Computed properties of LaScTi2O6 (R3)

The starting structure is that of Sc2O3 (R-3c), with 1/2 of the Sc replaced by Ti and 1/4 of the Sc replaced by La in one ordered arrangement. The last r2SCAN run on this cell left a force of 0.11 eV/Å, so it isn't at rest in the electronic state that this run found.

Structure relaxed by r2SCAN in the program VASP. Relaxed separately: PBEsol (Quantum ESPRESSO) and the machine-learned potential MACE-MPA-0.

Computing times, on virtual CPUs of a shared Intel Xeon server
Method | k-points | One run
r2SCAN (VASP) | 7×7×7 | not given
r2SCAN (GPAW) | 7×7×7 | 20 min on 8 CPUs
PBEsol (Quantum ESPRESSO) | 7×7×7 | not given
OFR2 (VASP) | 7×7×7 | not given
r2SCAN+rVV10 (VASP) | 7×7×7 | not given
MACE-MPA-0 | n/a | under 1 s on 1 CPU
PBEsol+DMFT (w2dynamics) | 8×8×8 | not given
One run is the wall time to compute the 10-atom cell from scratch, at fixed geometry with those k-points, plus any analysis of its bands, orbitals and charges, which differs between methods. DMFT's k-points and times are for primitive cells, which can have fewer atoms, and one run covers its bands and all the iterations of its loop.

r2SCAN tends to overstate a metal's moments. r2SCAN often misses the gap of magnetic compounds like this one. Bulk LaScTi2O6 was computed with parallel spins. At its relaxed geometry under PBEsol, one antiparallel start ends about 85 meV per magnetic atom higher, and no other order was tried. That test may not hold for r2SCAN, which finds much larger moments.

The crystal is trigonal (R3). Its primitive cell in POSCAR format:
LaScTi2O6
1.0
2.7344 1.5787 4.6796
-2.7344 1.5787 4.6796
0 -3.1574 4.6796
O Sc Ti La
6 1 2 1
Direct
0.5184 0.0574 0.6835
0.2324 0.595 0.9478
0.9478 0.2324 0.595
0.0574 0.6835 0.5184
0.6835 0.5184 0.0574
0.595 0.9478 0.2324
0.3464 0.3464 0.3464
0.8557 0.8557 0.8557
0.6493 0.6493 0.6493
0.1141 0.1141 0.1141

Property | r2SCAN | PBEsol | MACE-MPA-0
Formation energy (eV/atom) | −3.427 | −3.202 | −3.263
Spin moment per atom (μB) | 0.20 | 0.20 | n/a
Volume per atom (Å³) | 12.12 | 11.84 | 12.16
Bulk modulus (GPa) | n/a | n/a | 146

It has no band gap in r2SCAN, and the states at the Fermi level are mainly Ti d. The hybrid HSE06 in the program VASP has no result, as it failed a test of convergence. Dynamical mean-field theory (PBEsol+DMFT in w2dynamics; U = 4.6 eV and J = 0.57 eV on Ti d; a static U of 8 eV on O p; no 4f states) describes the paramagnet at 600 K. Such results depend on U and J, and a gap is typically 0.6 eV off. The paramagnet is an insulator, whose states are 85% Ti d just below the gap and 82% just above. It has a gap of about 0.3 eV and unscreened d moments of up to 0.9 μB.

At 0 K, MACE-MPA-0 finds no imaginary vibration in a supercell of 80 atoms.